Trigonal Mg2HgBeTe4 from first principles

This crystal was modelled from Mg2HgZnTe4 (P3m1; itself made from ZnTe by substitution) by replacing Zn by Be.

Method
The geometry is from HSE06 (VASP, 500 eV cutoff) under symmetry constraints. Values from r2SCAN (VASP), the machine-learned potential SevenNet-0 and SCAN (GPAW) follow a separate relaxation.

Computing times, on virtual CPUs of a shared AMD EPYC server
Method | k-points | One run
HSE06 (VASP) | 3×3×1 | not given
r2SCAN (VASP) | 6×6×2 | not given
SCAN (GPAW) | 6×6×2 | 3.7 min on 2 CPUs
M08-SO (VASP) | 4×4×1 | not given
HSE06+BSE (VASP) | 8×8×2 | not given
SevenNet-0 | n/a | under 1 s on 1 CPU
One run is the wall time to compute the 8-atom cell from scratch, at fixed geometry with those k-points, plus any analysis of its bands, orbitals and charges, which differs between methods. Semilocal runs correct the energies, forces and stresses of HSE06 (VASP) for a coarse k-mesh, and a single run's time leaves them out. The time of a method with +BSE in its name includes its semilocal bands and screening, but not the run whose gap it borrows.

Spin-orbit coupling is left out of the properties listed below, though the crystal holds Hg and Te. Optical values are for the mean permittivity over polarisations, from direct transitions, broadened by 0.1 eV or more, and lack excitons, local fields and phonons. They have a k-mesh of their own (10×10×4), which can leave them a few per cent off. For HSE06 they come from its own bands, often on a coarser mesh. The onset of absorption is not the band gap. In tests on known crystals, it was typically 23% too low in PBEsol and 8% too low in r2SCAN, but 9% too high with the hybrid HSE06. In tests on transparent crystals, the index at 589 nm was typically 11% too high in PBEsol and 6% too high in r2SCAN, and 3 or 4% off with the hybrid HSE06. The HSE06 k-mesh is coarse, which can put its gap about 0.1 eV off.

Properties
Property | HSE06 | r2SCAN | SevenNet-0 | SCAN
Band gap (eV) | 1.63 | 1.19 | n/a | 0.99
Formation energy (eV/atom) | −0.628 | −0.613 | −0.533 | −0.578
Volume per atom (Å³) | 31.26 | 31.43 | 31.83 | 30.99
Onset of strong absorption (10 per μm), in eV | 3.06 | 2.53 | n/a | n/a
Reflectance at 589 nm (%) | 21.8 | 24.1 | n/a | n/a
Refractive index at 589 nm | 2.74 | 2.91 | n/a | n/a

In HSE06 the gap is direct; the valence edge is mainly Te p; the conduction edge is mainly Te s and Hg s. M08-SO typically makes a semiconductor's gap 1.7 eV too wide. The hybrid M08-SO in the program VASP disagrees on the band gap, giving 3.10 eV.

Stability
At 0 K, SevenNet-0 finds no imaginary vibration in a supercell of 32 atoms.

Structure
The crystal is trigonal (P3m1). Its primitive cell in extended XYZ format, in Å:
8
Lattice="4.4289 0 0 -2.2145 3.8356 0 0 0 14.7216" pbc="T T T"
Mg 2.214 1.279 0.198
Mg 2.214 1.279 7.176
Be 0 0 3.714
Te 2.214 1.279 3.001
Te 0 0 6.152
Te 2.214 1.279 9.965
Te 0 0 13.902
Hg 0 0 11.099

Mg has 4 Te at 2.75 to 2.80 Å; Be has 4 Te at 2.44 to 2.65 Å; Hg has 4 Te at 2.80 Å.